Relaxed structures: TaNi2Te3

In a sheet of TaNi2Te3, one Ni atom in 12 (9-fold site) was replaced by Mn, Co or Pd. All runs used one cell of 36 atoms, in which the atoms and the in-plane lattice relaxed.

A sheet of TaNi2Te3, relaxed in r2SCAN:
36
Lattice="10.6957 0 0 0 11.1248 0 0 0 16.9882" pbc="T T F"
Te 4.641 0.927 6.565
Te 1.107 2.781 6.579
Te 4.641 4.635 6.565
Te 1.107 6.489 6.579
Te 4.641 8.344 6.565
Te 1.107 10.198 6.579
Te 8.145 2.781 6.818
Te 8.145 6.489 6.818
Te 8.145 10.198 6.818
Ni 3.381 2.781 7.768
Ni 3.381 6.489 7.768
Ni 3.381 10.198 7.768
Ta 5.926 2.781 8.395
Ta 5.926 6.489 8.395
Ta 5.926 10.198 8.395
Ni 8.115 0.927 8.513
Ni 10.115 2.781 8.475
Ni 8.115 4.635 8.513
Ni 10.115 6.489 8.475
Ni 8.115 8.344 8.513
Ni 10.115 10.198 8.475
Ta 1.608 0.927 8.594
Ta 1.608 4.635 8.594
Ta 1.608 8.344 8.594
Ni 4.152 0.927 9.22
Ni 4.152 4.635 9.22
Ni 4.152 8.344 9.22
Te 10.084 0.927 10.17
Te 10.084 4.635 10.17
Te 10.084 8.344 10.17
Te 6.427 0.927 10.409
Te 2.893 2.781 10.424
Te 6.427 4.635 10.409
Te 2.893 6.489 10.424
Te 6.427 8.344 10.409
Te 2.893 10.198 10.424

A sheet of TaNi2Te3, relaxed in PBEsol:
36
Lattice="10.5585 0 0 0 10.9039 0 0 0 16.9882" pbc="T T F"
Te 4.58 0.909 6.546
Te 4.58 4.543 6.546
Te 4.58 8.178 6.546
Te 1.072 2.726 6.58
Te 1.072 6.361 6.58
Te 1.072 9.995 6.58
Te 8.067 2.726 6.774
Te 8.067 6.361 6.774
Te 8.067 9.995 6.774
Ni 3.326 2.726 7.768
Ni 3.326 6.361 7.768
Ni 3.326 9.995 7.768
Ta 5.871 2.726 8.372
Ta 5.871 6.361 8.372
Ta 5.871 9.995 8.372
Ni 8.023 0.909 8.502
Ni 9.973 2.726 8.486
Ni 8.023 4.543 8.502
Ni 9.973 6.361 8.486
Ni 8.023 8.178 8.502
Ni 9.973 9.995 8.486
Ta 1.566 0.909 8.617
Ta 1.566 4.543 8.617
Ta 1.566 8.178 8.617
Ni 4.111 0.909 9.22
Ni 4.111 4.543 9.22
Ni 4.111 8.178 9.22
Te 9.929 0.909 10.214
Te 9.929 4.543 10.214
Te 9.929 8.178 10.214
Te 6.365 0.909 10.408
Te 2.857 2.726 10.442
Te 6.365 4.543 10.408
Te 2.857 6.361 10.442
Te 6.365 8.178 10.408
Te 2.857 9.995 10.442

A sheet of TaNi2Te3, relaxed in HSE12:
36
Lattice="10.735 0 0 0 10.9271 0 0 0 16.9882" pbc="T T F"
Te 4.655 0.911 6.582
Te 1.118 2.732 6.599
Te 4.655 4.553 6.582
Te 1.118 6.374 6.599
Te 4.655 8.195 6.582
Te 1.118 10.016 6.599
Te 8.165 2.732 6.799
Te 8.165 6.374 6.799
Te 8.165 10.016 6.799
Ni 3.377 2.732 7.739
Ni 3.377 6.374 7.739
Ni 3.377 10.016 7.739
Ta 5.961 2.732 8.36
Ta 5.961 6.374 8.36
Ta 5.961 10.016 8.36
Ni 8.134 0.911 8.504
Ni 10.163 2.732 8.484
Ni 8.134 4.553 8.504
Ni 10.163 6.374 8.484
Ni 8.134 8.195 8.504
Ni 10.163 10.016 8.484
Ta 1.6 0.911 8.628
Ta 1.6 4.553 8.628
Ta 1.6 8.195 8.628
Ni 4.184 0.911 9.249
Ni 4.184 4.553 9.249
Ni 4.184 8.195 9.249
Te 10.131 0.911 10.189
Te 10.131 4.553 10.189
Te 10.131 8.195 10.189
Te 6.443 0.911 10.389
Te 2.907 2.732 10.406
Te 6.443 4.553 10.389
Te 2.907 6.374 10.406
Te 6.443 8.195 10.389
Te 2.907 10.016 10.406

A sheet of TaNi2Te3, relaxed in HSE06:
36
Lattice="10.7276 0 0 0 10.9557 0 0 0 16.9882" pbc="T T F"
Te 4.654 0.913 6.573
Te 1.117 2.739 6.59
Te 4.654 4.565 6.573
Te 1.117 6.391 6.59
Te 4.654 8.217 6.573
Te 1.117 10.043 6.59
Te 8.162 2.739 6.799
Te 8.162 6.391 6.799
Te 8.162 10.043 6.799
Ni 3.381 2.739 7.743
Ni 3.381 6.391 7.743
Ni 3.381 10.043 7.743
Ta 5.955 2.739 8.368
Ta 5.955 6.391 8.368
Ta 5.955 10.043 8.368
Ni 8.13 0.913 8.509
Ni 10.153 2.739 8.479
Ni 8.13 4.565 8.509
Ni 10.153 6.391 8.479
Ni 8.13 8.217 8.509
Ni 10.153 10.043 8.479
Ta 1.601 0.913 8.62
Ta 1.601 4.565 8.62
Ta 1.601 8.217 8.62
Ni 4.175 0.913 9.245
Ni 4.175 4.565 9.245
Ni 4.175 8.217 9.245
Te 10.122 0.913 10.189
Te 10.122 4.565 10.189
Te 10.122 8.217 10.189
Te 6.439 0.913 10.398
Te 2.902 2.739 10.416
Te 6.439 4.565 10.398
Te 2.902 6.391 10.416
Te 6.439 8.217 10.398
Te 2.902 10.043 10.416

Mn substituting for Ni (9-fold site) in a sheet of TaNi2Te3, 1 in 12, spin-polarized, relaxed in r2SCAN:
36
Lattice="10.7774 0 0 0 11.1683 0 0 0 16.9882" pbc="T T F"
Te 4.809 0.884 6.534
Te 4.809 4.7 6.534
Te 0.975 2.792 6.629
Te 1.13 6.523 6.582
Te 4.677 8.376 6.565
Te 1.13 10.229 6.582
Te 8.235 2.792 6.796
Te 8.227 6.54 6.868
Te 8.227 10.213 6.868
Mn 3.385 2.792 7.608
Ni 3.428 6.513 7.743
Ni 3.428 10.24 7.743
Ta 6.093 2.792 8.393
Ta 5.987 6.558 8.395
Ta 5.987 10.194 8.395
Ni 8.17 0.947 8.529
Ni 10.139 2.792 8.542
Ni 8.17 4.637 8.529
Ni 10.213 6.527 8.495
Ni 10.213 10.226 8.495
Ta 1.527 0.87 8.623
Ta 1.527 4.714 8.623
Ta 1.613 8.376 8.611
Ni 8.165 8.376 8.581
Ni 4.182 0.95 9.151
Ni 4.182 4.634 9.151
Ni 4.169 8.376 9.224
Te 10.128 0.908 10.211
Te 10.128 4.676 10.211
Te 10.177 8.376 10.192
Te 6.447 0.917 10.395
Te 2.903 2.792 10.357
Te 6.447 4.667 10.395
Te 2.918 6.492 10.394
Te 6.445 8.376 10.448
Te 2.918 10.26 10.394

Mn substituting for Ni (9-fold site) in a sheet of TaNi2Te3, 1 in 12, spin-polarized, relaxed in PBEsol:
36
Lattice="10.5898 0 0 0 10.9407 0 0 0 16.9882" pbc="T T F"
Te 4.67 0.889 6.529
Te 4.67 4.581 6.529
Te 4.598 8.206 6.547
Te 0.99 2.735 6.575
Te 1.079 6.387 6.586
Te 1.079 10.024 6.586
Te 8.081 2.735 6.771
Te 8.098 6.397 6.806
Te 8.098 10.014 6.806
Mn 3.308 2.735 7.661
Ni 3.353 6.379 7.751
Ni 3.353 10.032 7.751
Ta 5.936 2.735 8.397
Ta 5.895 6.413 8.383
Ta 5.895 9.998 8.383
Ni 8.045 0.913 8.514
Ni 9.973 2.735 8.505
Ni 8.045 4.558 8.514
Ni 10.007 6.402 8.502
Ni 8.039 8.206 8.549
Ni 10.007 10.009 8.502
Ta 1.536 0.895 8.614
Ta 1.536 4.576 8.614
Ta 1.564 8.206 8.627
Ni 4.13 0.911 9.187
Ni 4.13 4.559 9.187
Ni 4.107 8.206 9.228
Te 9.951 0.906 10.223
Te 9.951 4.565 10.223
Te 9.969 8.206 10.241
Te 6.375 0.897 10.411
Te 2.881 2.735 10.391
Te 6.375 4.573 10.411
Te 2.859 6.366 10.421
Te 6.362 8.206 10.44
Te 2.859 10.045 10.421

Co substituting for Ni (9-fold site) in a sheet of TaNi2Te3, 1 in 12, relaxed in r2SCAN:
36
Lattice="10.6819 0 0 0 11.1247 0 0 0 16.9882" pbc="T T F"
Te 1.119 2.781 6.535
Te 4.596 0.952 6.565
Te 4.596 4.611 6.565
Te 1.108 6.487 6.584
Te 4.638 8.344 6.575
Te 1.108 10.2 6.584
Te 8.117 2.781 6.818
Te 8.126 6.487 6.809
Te 8.126 10.2 6.809
Co 3.349 2.781 7.844
Ni 3.388 6.486 7.775
Ni 3.388 10.201 7.775
Ta 5.876 2.781 8.403
Ni 10.114 2.781 8.434
Ta 5.918 6.486 8.404
Ta 5.918 10.201 8.404
Ni 8.105 0.921 8.502
Ni 8.105 4.641 8.502
Ni 10.089 6.488 8.474
Ni 8.104 8.344 8.503
Ni 10.089 10.199 8.474
Ta 1.646 0.957 8.57
Ta 1.646 4.605 8.57
Ta 1.601 8.344 8.588
Ni 4.155 0.929 9.249
Ni 4.155 4.633 9.249
Ni 4.14 8.344 9.227
Te 10.079 0.949 10.142
Te 10.079 4.613 10.142
Te 10.072 8.344 10.168
Te 6.437 0.929 10.415
Te 6.437 4.634 10.415
Te 2.883 6.484 10.422
Te 6.419 8.344 10.409
Te 2.883 10.203 10.422
Te 2.915 2.781 10.464

Co substituting for Ni (9-fold site) in a sheet of TaNi2Te3, 1 in 12, relaxed in PBEsol:
36
Lattice="10.5427 0 0 0 10.9113 0 0 0 16.9882" pbc="T T F"
Te 4.535 0.937 6.548
Te 1.094 2.728 6.545
Te 4.535 4.519 6.548
Te 1.071 6.359 6.584
Te 4.578 8.183 6.556
Te 1.071 10.007 6.584
Te 8.039 2.728 6.775
Te 8.048 6.359 6.764
Te 8.048 10.008 6.764
Co 3.299 2.728 7.847
Ni 3.33 6.362 7.773
Ni 3.33 10.005 7.773
Ta 5.826 2.728 8.382
Ni 9.971 2.728 8.446
Ta 5.862 6.358 8.378
Ta 5.862 10.009 8.378
Ni 8.012 0.905 8.492
Ni 8.012 4.551 8.492
Ni 9.947 6.362 8.486
Ni 8.013 8.183 8.488
Ni 9.947 10.005 8.486
Ta 1.597 0.932 8.598
Ta 1.597 4.524 8.598
Ta 1.556 8.183 8.609
Ni 4.113 0.906 9.248
Ni 4.113 4.55 9.248
Ni 4.098 8.183 9.222
Te 9.919 0.933 10.191
Te 9.919 4.523 10.191
Te 9.913 8.183 10.211
Te 6.374 0.912 10.414
Te 6.374 4.544 10.414
Te 2.844 6.363 10.439
Te 6.357 8.183 10.401
Te 2.844 10.004 10.439
Te 2.876 2.728 10.474

Co substituting for Ni (9-fold site) in a sheet of TaNi2Te3, 1 in 12, relaxed in HSE06:
36
Lattice="10.6784 0 0 0 11.0087 0 0 0 16.9882" pbc="T T F"
Te 1.134 2.752 6.52
Te 4.589 0.944 6.582
Te 4.589 4.56 6.582
Te 1.112 6.421 6.585
Te 4.648 8.257 6.591
Te 1.112 10.092 6.585
Te 8.092 2.752 6.809
Te 8.114 6.412 6.808
Te 8.114 10.101 6.808
Co 3.349 2.752 7.836
Ni 3.379 6.421 7.755
Ni 3.379 10.092 7.755
Ta 5.869 2.752 8.405
Ni 10.123 2.752 8.415
Ta 5.922 6.418 8.399
Ta 5.922 10.095 8.399
Ni 8.095 0.921 8.503
Ni 8.095 4.583 8.503
Ni 10.094 6.411 8.475
Ni 8.095 8.257 8.501
Ni 10.094 10.102 8.475
Ta 1.652 0.955 8.568
Ta 1.652 4.549 8.568
Ta 1.59 8.257 8.593
Ni 4.158 0.919 9.276
Ni 4.158 4.585 9.276
Ni 4.141 8.257 9.254
Te 10.088 0.955 10.138
Te 10.088 4.549 10.138
Te 10.075 8.257 10.169
Te 6.433 0.915 10.418
Te 6.433 4.589 10.418
Te 2.871 6.413 10.407
Te 6.413 8.257 10.407
Te 2.871 10.1 10.407
Te 2.914 2.752 10.456

Pd substituting for Ni (9-fold site) in a sheet of TaNi2Te3, 1 in 12, relaxed in r2SCAN:
36
Lattice="10.7681 0 0 0 11.1306 0 0 0 16.9882" pbc="T T F"
Te 4.799 0.824 6.487
Te 4.799 4.742 6.487
Te 0.944 2.783 6.577
Te 1.129 6.483 6.589
Te 4.661 8.348 6.583
Te 1.129 10.213 6.589
Te 8.203 2.783 6.825
Te 8.219 6.508 6.851
Te 8.219 10.188 6.851
Pd 3.403 2.783 7.604
Ni 3.411 6.476 7.767
Ni 3.411 10.22 7.767
Ta 5.988 2.783 8.362
Ta 5.972 6.495 8.4
Ta 5.972 10.201 8.4
Ni 8.172 0.93 8.528
Ni 10.138 2.783 8.538
Ni 8.172 4.635 8.528
Ni 10.197 6.492 8.484
Ni 10.197 10.203 8.484
Ta 1.577 0.935 8.611
Ta 1.577 4.63 8.611
Ta 1.634 8.348 8.594
Ni 8.165 8.348 8.554
Ni 4.172 0.932 9.219
Ni 4.172 4.633 9.219
Ni 4.184 8.348 9.219
Te 10.136 0.908 10.199
Te 10.136 4.657 10.199
Te 10.175 8.348 10.171
Te 6.449 0.94 10.397
Te 2.888 2.783 10.448
Te 6.449 4.625 10.397
Te 2.912 6.487 10.409
Te 6.456 8.348 10.431
Te 2.912 10.209 10.409

Pd substituting for Ni (9-fold site) in a sheet of TaNi2Te3, 1 in 12, relaxed in PBEsol:
36
Lattice="10.6379 0 0 0 10.8851 0 0 0 16.9882" pbc="T T F"
Te 4.751 0.808 6.458
Te 4.751 4.634 6.458
Te 0.908 2.721 6.578
Te 1.096 6.336 6.59
Te 4.596 8.164 6.568
Te 1.096 9.991 6.59
Te 8.135 2.721 6.779
Te 8.142 6.368 6.804
Te 8.142 9.959 6.804
Pd 3.348 2.721 7.596
Ni 3.361 6.322 7.768
Ni 3.361 10.006 7.768
Ta 5.934 2.721 8.329
Ta 5.92 6.348 8.378
Ta 5.92 9.98 8.378
Ni 8.084 0.906 8.518
Ni 8.084 4.536 8.518
Ni 10.062 6.354 8.491
Ni 8.074 8.164 8.55
Ni 10.062 9.974 8.491
Ta 1.538 0.919 8.64
Ni 10.006 2.721 8.551
Ta 1.538 4.523 8.64
Ta 1.595 8.164 8.615
Ni 4.134 0.924 9.223
Ni 4.134 4.519 9.223
Ni 4.143 8.164 9.215
Te 9.985 0.882 10.245
Te 9.985 4.56 10.245
Te 10.03 8.164 10.218
Te 6.391 0.924 10.397
Te 6.391 4.519 10.397
Te 2.882 6.341 10.428
Te 6.393 8.164 10.431
Te 2.882 9.986 10.428
Te 2.851 2.721 10.476

Pd substituting for Ni (9-fold site) in a sheet of TaNi2Te3, 1 in 12, relaxed in HSE06:
36
Lattice="10.8047 0 0 0 10.9556 0 0 0 16.9882" pbc="T T F"
Te 4.825 0.817 6.49
Te 4.825 4.661 6.49
Te 0.946 2.739 6.591
Te 1.139 6.38 6.598
Te 4.672 8.217 6.597
Te 1.139 10.053 6.598
Te 8.229 2.739 6.802
Te 8.238 6.413 6.833
Te 8.238 10.02 6.833
Pd 3.397 2.739 7.588
Ni 3.413 6.363 7.739
Ni 3.413 10.07 7.739
Ta 6.018 2.739 8.327
Ta 6.005 6.393 8.378
Ta 6.005 10.04 8.378
Ni 8.189 0.915 8.522
Ni 10.182 2.739 8.546
Ni 8.189 4.563 8.522
Ni 10.241 6.388 8.485
Ni 10.241 10.046 8.485
Ta 1.569 0.923 8.639
Ta 1.569 4.555 8.639
Ta 1.631 8.217 8.613
Ni 8.181 8.217 8.558
Ni 4.2 0.926 9.247
Ni 4.2 4.551 9.247
Ni 4.208 8.217 9.241
Te 10.175 0.892 10.221
Te 10.175 4.586 10.221
Te 10.228 8.217 10.188
Te 6.466 0.93 10.386
Te 2.894 2.739 10.445
Te 6.466 4.548 10.386
Te 2.925 6.381 10.396
Te 6.466 8.217 10.425
Te 2.925 10.053 10.396
